Relaxed structures: NbN

The crystal structure of NbN was changed from WC type to wurtzite, NiAs type, zinc blende or rocksalt. The composition was held, and the atoms and the lattice relaxed within each structure's symmetry.

NbN (P63/mmc), relaxed in PBE (our DFT code):
{"group": "P6_3/mmc", "cell": {"a": 2.934, "c": 5.86}, "sites": [["N", "2c", "1/3", "2/3", 0.25], ["Nb", "2a", 0, 0, 0]]}

NbN (F-43m), relaxed in PBE (our DFT code):
{"group": "F-43m", "cell": {"a": 4.764}, "sites": [["N", "4d", 0.25, 0.25, 0.75], ["Nb", "4a", 0, 0, 0]]}

NbN (Fm-3m), unstable to distortion according to a learned potential, relaxed in PBEsol (VASP):
{"group": "Fm-3m", "cell": {"a": 4.412}, "sites": [["N", "4b", 0, 0, 0.5], ["Nb", "4a", 0, 0, 0]]}
